Relaxed structures: Mo5S6Se4

Sheets with different numbers of layers were taken from layered Mo5S6Se4, stacked as in the bulk. Each sheet stands free in vacuum, and its atoms and in-plane lattice relaxed.

Mo5S6Se4 (Cm), relaxed in rVV10:
{"group": "Cm", "cell": {"a": 12.866, "b": 3.274, "c": 14.634, "beta": 106.97}, "sites": [["Mo", "2a", 0.0995, 0.5, 0.2005], ["Mo", "2a", 0.2006, 0, 0.3958], ["Mo", "2a", 0.3006, 0.5, 0.5961], ["Mo", "2a", 0.3992, 0, 0.8032], ["Mo", "2a", 0.4984, 0.5, 0.0047], ["S", "2a", 0.0531, 0.5, 0.3499], ["S", "2a", 0.0774, 0.5, 0.9211], ["S", "2a", 0.1551, 0, 0.5458], ["S", "2a", 0.1803, 0, 0.1172], ["S", "2a", 0.2812, 0.5, 0.3125], ["S", "2a", 0.4522, 0.5, 0.1544], ["Se", "2a", 0.2407, 0.5, 0.7491], ["Se", "2a", 0.338, 0, 0.9558], ["Se", "2a", 0.3946, 0, 0.5106], ["Se", "2a", 0.4911, 0.5, 0.7172]]}

A sheet of Mo5S6Se4 (Cm), 1 layer, relaxed in r2SCAN+D3(BJ):
15
Lattice="14.0324 -0.0009 0 -0.3703 3.2033 0 0 0 16.5502" pbc="T T F"
Se 0.704 1.704 6.506
Se 3.757 0.434 6.595
S 11.752 2.982 6.701
S 9.216 1.065 6.768
S 6.328 2.355 6.826
Mo 2.55 1.918 8.232
Mo 13.609 3.196 8.203
Mo 5.583 0.645 8.336
Mo 11.072 1.28 8.266
Mo 8.172 2.568 8.338
S 0.681 1.702 9.721
S 11.823 2.99 9.791
Se 3.636 0.42 9.938
S 9.294 1.074 9.86
Se 6.319 2.354 10.044

A sheet of Mo5S6Se4 (Cm), 1 layer, relaxed in rVV10:
15
Lattice="14.2204 -0.0012 0 -0.3753 3.2469 0 0 0 16.5502" pbc="T T F"
Se 0.712 1.727 6.471
Se 3.809 0.44 6.563
S 9.339 1.08 6.747
S 11.908 3.022 6.678
S 6.414 2.387 6.807
Mo 2.583 1.944 8.231
Mo 13.79 3.239 8.201
Mo 5.659 0.654 8.338
Mo 11.221 1.297 8.266
Mo 8.283 2.603 8.339
S 0.69 1.725 9.739
S 11.981 3.03 9.813
S 9.419 1.089 9.882
Se 3.684 0.426 9.969
Se 6.405 2.386 10.079

A sheet of Mo5S6Se4 (Cm), 2 layers, relaxed in r2SCAN+D3(BJ):
30
Lattice="14.0329 -0.0006 0 -0.3703 3.2029 0 0 0 22.9081" pbc="T T F"
Se 0.676 1.701 6.524
Se 3.74 0.432 6.585
S 11.736 2.98 6.732
S 9.212 1.065 6.785
S 6.328 2.354 6.816
Mo 2.539 1.916 8.228
Mo 13.595 3.194 8.229
Mo 5.574 0.644 8.319
Mo 11.057 1.278 8.296
Mo 8.158 2.566 8.347
S 0.683 1.702 9.736
S 11.807 2.988 9.822
Se 3.637 0.42 9.922
S 9.267 1.071 9.879
Se 6.295 2.351 10.035
Se 13.614 3.197 12.873
S 11.006 1.272 13.039
Se 2.604 1.924 12.972
S 8.092 2.558 13.093
S 5.551 0.642 13.168
Mo 1.784 0.206 14.611
Mo 12.849 1.485 14.562
Mo 9.944 2.772 14.598
Mo 7.41 0.857 14.661
Mo 4.448 2.137 14.687
S 11.05 1.277 16.132
S 13.572 3.192 16.089
S 8.161 2.566 16.183
Se 2.512 1.913 16.31
Se 5.569 0.644 16.384

A sheet of Mo5S6Se4 (Cm), 2 layers, relaxed in rVV10:
30
Lattice="14.2373 -0.0009 0 -0.3757 3.2501 0 0 0 22.9081" pbc="T T F"
Se 3.798 0.439 6.535
Se 0.684 1.726 6.473
S 11.905 3.023 6.696
S 9.348 1.081 6.751
S 6.424 2.389 6.782
Mo 2.576 1.945 8.206
Mo 13.791 3.241 8.211
Mo 5.659 0.654 8.303
Mo 11.219 1.297 8.283
Mo 8.28 2.604 8.334
S 0.693 1.727 9.736
S 11.979 3.032 9.829
Se 3.691 0.427 9.933
S 9.404 1.087 9.889
Se 6.389 2.385 10.055
Se 13.81 3.243 12.855
S 11.166 1.291 13.03
Se 2.641 1.952 12.961
S 8.209 2.596 13.085
S 5.631 0.651 13.166
Mo 1.807 0.209 14.63
Mo 13.032 1.507 14.576
Mo 10.087 2.813 14.611
Mo 7.519 0.869 14.676
Mo 4.513 2.169 14.706
S 13.766 3.238 16.124
S 11.208 1.296 16.166
S 8.28 2.604 16.218
Se 5.652 0.653 16.434
Se 2.548 1.941 16.36
